Relaxed structures: TaTiCo6

Biaxial strain was applied to TaTiCo6 in the (001) plane. Positive strain is tensile. Indices refer to the conventional cell of the ordered crystal (Pmm2). The atoms and the rest of the lattice relaxed, so that the only stress is the imposed one.

TaTiCo6 (Pmm2), spin-polarized, relaxed in PBEsol:
{"group": "Pmm2", "cell": {"a": 4.056, "b": 5.032, "c": 4.512}, "sites": [["Co", "1b", 0, 0.5, 0.9646], ["Co", "1c", 0.5, 0, 0.3482], ["Co", "2g", 0, 0.2549, 0.4971], ["Co", "2h", 0.5, 0.256, 0.8019], ["Ta", "1a", 0, 0, 0.0057], ["Ti", "1d", 0.5, 0.5, 0.288]]}

TaTiCo6 (Pmm2), -2% biaxial strain in the (001) plane, spin-polarized, relaxed in PBEsol:
{"group": "Pmm2", "cell": {"a": 3.975, "b": 4.931, "c": 4.606}, "sites": [["Co", "1b", 0, 0.5, 0.9624], ["Co", "1c", 0.5, 0, 0.351], ["Co", "2g", 0, 0.2546, 0.5003], ["Co", "2h", 0.5, 0.2558, 0.798], ["Ta", "1a", 0, 0, 0.0114], ["Ti", "1d", 0.5, 0.5, 0.283]]}

TaTiCo6 (Pmm2), -2% biaxial strain in the (001) plane, spin-polarized, relaxed in r2SCAN (doubtful):
{"group": "Pmm2", "cell": {"a": 4.09, "b": 4.84, "c": 4.775}, "sites": [["Co", "1b", 0, 0.5, 0.9624], ["Co", "1c", 0.5, 0, 0.3456], ["Co", "2g", 0, 0.2607, 0.5092], ["Co", "2h", 0.5, 0.2455, 0.7903], ["Ta", "1a", 0, 0, 0.0347], ["Ti", "1d", 0.5, 0.5, 0.2626]]}

TaTiCo6 (Pmm2), -1% biaxial strain in the (001) plane, spin-polarized, relaxed in PBEsol:
{"group": "Pmm2", "cell": {"a": 4.016, "b": 4.982, "c": 4.557}, "sites": [["Co", "1b", 0, 0.5, 0.9637], ["Co", "1c", 0.5, 0, 0.3493], ["Co", "2g", 0, 0.2547, 0.4987], ["Co", "2h", 0.5, 0.2559, 0.7999], ["Ta", "1a", 0, 0, 0.0085], ["Ti", "1d", 0.5, 0.5, 0.2855]]}

TaTiCo6 (Pmm2), -1% biaxial strain in the (001) plane, spin-polarized, relaxed in r2SCAN (doubtful):
{"group": "Pmm2", "cell": {"a": 4.131, "b": 4.889, "c": 4.729}, "sites": [["Co", "1b", 0, 0.5, 0.9642], ["Co", "1c", 0.5, 0, 0.3439], ["Co", "2g", 0, 0.2613, 0.5086], ["Co", "2h", 0.5, 0.245, 0.7912], ["Ta", "1a", 0, 0, 0.0327], ["Ti", "1d", 0.5, 0.5, 0.2638]]}

TaTiCo6 (Pmm2), +1% biaxial strain in the (001) plane, spin-polarized, relaxed in PBEsol:
{"group": "Pmm2", "cell": {"a": 4.097, "b": 5.082, "c": 4.468}, "sites": [["Co", "1b", 0, 0.5, 0.965], ["Co", "1c", 0.5, 0, 0.3478], ["Co", "2g", 0, 0.2549, 0.4951], ["Co", "2h", 0.5, 0.2562, 0.8039], ["Ta", "1a", 0, 0, 0.0027], ["Ti", "1d", 0.5, 0.5, 0.2908]]}

TaTiCo6 (Pmm2), +1% biaxial strain in the (001) plane, spin-polarized, relaxed in r2SCAN (doubtful):
{"group": "Pmm2", "cell": {"a": 4.215, "b": 4.988, "c": 4.643}, "sites": [["Co", "1b", 0, 0.5, 0.9671], ["Co", "1c", 0.5, 0, 0.3413], ["Co", "2g", 0, 0.2625, 0.5078], ["Co", "2h", 0.5, 0.2435, 0.7926], ["Ta", "1a", 0, 0, 0.0295], ["Ti", "1d", 0.5, 0.5, 0.2657]]}

TaTiCo6 (Pmm2), +2% biaxial strain in the (001) plane, spin-polarized, relaxed in PBEsol:
{"group": "Pmm2", "cell": {"a": 4.138, "b": 5.133, "c": 4.425}, "sites": [["Co", "1b", 0, 0.5, 0.9648], ["Co", "1c", 0.5, 0, 0.3478], ["Co", "2g", 0, 0.2549, 0.4928], ["Co", "2h", 0.5, 0.2563, 0.8063], ["Ta", "1a", 0, 0, 0.9995], ["Ti", "1d", 0.5, 0.5, 0.294]]}

TaTiCo6 (Pmm2), +2% biaxial strain in the (001) plane, spin-polarized, relaxed in r2SCAN (doubtful):
{"group": "Pmm2", "cell": {"a": 4.257, "b": 5.037, "c": 4.603}, "sites": [["Co", "1b", 0, 0.5, 0.9683], ["Co", "1c", 0.5, 0, 0.3402], ["Co", "2g", 0, 0.2631, 0.5076], ["Co", "2h", 0.5, 0.2426, 0.793], ["Ta", "1a", 0, 0, 0.0281], ["Ti", "1d", 0.5, 0.5, 0.2665]]}

TaTiCo6 (Pmm2), +2% biaxial strain in the (001) plane, other dimensions held, spin-polarized, relaxed in PBEsol:
{"group": "Pmm2", "cell": {"a": 4.138, "b": 5.133, "c": 4.511}, "sites": [["Co", "1b", 0, 0.5, 0.9642], ["Co", "1c", 0.5, 0, 0.3478], ["Co", "2g", 0, 0.2549, 0.4964], ["Co", "2h", 0.5, 0.2555, 0.8032], ["Ta", "1a", 0, 0, 0.0045], ["Ti", "1d", 0.5, 0.5, 0.2886]]}

TaTiCo6 (Pmm2), +2% biaxial strain in the (001) plane, other dimensions held, spin-polarized, relaxed in r2SCAN (doubtful):
{"group": "Pmm2", "cell": {"a": 4.257, "b": 5.037, "c": 4.685}, "sites": [["Co", "1b", 0, 0.5, 0.966], ["Co", "1c", 0.5, 0, 0.341], ["Co", "2g", 0, 0.2632, 0.5088], ["Co", "2h", 0.5, 0.2414, 0.7919], ["Ta", "1a", 0, 0, 0.032], ["Ti", "1d", 0.5, 0.5, 0.2639]]}
